Computed properties of SnMoS4 (P-6m2)

This crystal was modelled from SnMoSe4 (P-6m2; itself made from MoS2 by substitution) by replacing Se by S.

Method
We optimised the atoms and lattice with plane-wave rVV10 in our DFT code, keeping the symmetry. We then ran the hybrid HSE06 (our DFT code) on the result. For comparison we relaxed it with LDA (VASP).

Computing times, on virtual CPUs of a shared Intel Xeon (Granite Rapids) server
Method | k-points | One run
rVV10 (our DFT code) | 11×11×3 | 37 s on 1 CPU
LDA (VASP) | 11×11×3 | not given
HSE06 (our DFT code) | 6×6×2 | 2.5 min on 1 CPU
One run is the wall time to compute the 6-atom cell from scratch, at fixed geometry with those k-points, plus any analysis of its bands, orbitals and charges, which differs between methods.

The formation energy's elemental references include the S8 molecule. The geometry comes from the rVV10 functional, which tends to make lattice constants too large, by up to about 3%.

Structure
The crystal is hexagonal (P-6m2). Its primitive cell in POSCAR format:
SnMoS4
1.0
3.4361 0 0
-1.718 2.9757 0
0 0 12.1649
S Mo Sn
4 1 1
Direct
0.6667 0.3333 0.3636
0.3333 0.6667 0.1244
0.6667 0.3333 0.6364
0.3333 0.6667 0.8756
0.6667 0.3333 0
0.3333 0.6667 0.5

Sn has 6 S at 2.59 Å; Mo has 6 S at 2.49 Å.

Properties
Method | Band gap (eV) | Formation energy (eV/atom) | Volume per atom (Å³)
rVV10 | 0.02 | −0.490 | 20.73
HSE06 | 0.46 | n/a | n/a
LDA | 0.03 | n/a | 18.89